Relaxed structures: CsRbPtCl6

Hydrostatic pressure was applied to CsRbPtCl6. The atoms and the lattice relaxed at each pressure.

CsRbPtCl6 (F-43m), at 1.5 GPa, relaxed in PBE (Quantum ESPRESSO):
{"group": "F-43m", "cell": {"a": 10.025}, "sites": [["Cl", "24f", 0, 0, 0.234], ["Cs", "4d", 0.25, 0.25, 0.75], ["Pt", "4a", 0, 0, 0], ["Rb", "4c", 0.25, 0.25, 0.25]]}

CsRbPtCl6 (F-43m), at 3 GPa, relaxed in PBE (Quantum ESPRESSO):
{"group": "F-43m", "cell": {"a": 9.802}, "sites": [["Cl", "24f", 0, 0, 0.2387], ["Cs", "4d", 0.25, 0.25, 0.75], ["Pt", "4a", 0, 0, 0], ["Rb", "4c", 0.25, 0.25, 0.25]]}

CsRbPtCl6 (F-43m), at 4.5 GPa, relaxed in PBE (Quantum ESPRESSO):
{"group": "F-43m", "cell": {"a": 9.642}, "sites": [["Cl", "24f", 0, 0, 0.2421], ["Cs", "4d", 0.25, 0.25, 0.75], ["Pt", "4a", 0, 0, 0], ["Rb", "4c", 0.25, 0.25, 0.25]]}

CsRbPtCl6 (F-43m), at 6 GPa, relaxed in PBE (Quantum ESPRESSO):
{"group": "F-43m", "cell": {"a": 9.517}, "sites": [["Cl", "24f", 0, 0, 0.2447], ["Cs", "4d", 0.25, 0.25, 0.75], ["Pt", "4a", 0, 0, 0], ["Rb", "4c", 0.25, 0.25, 0.25]]}
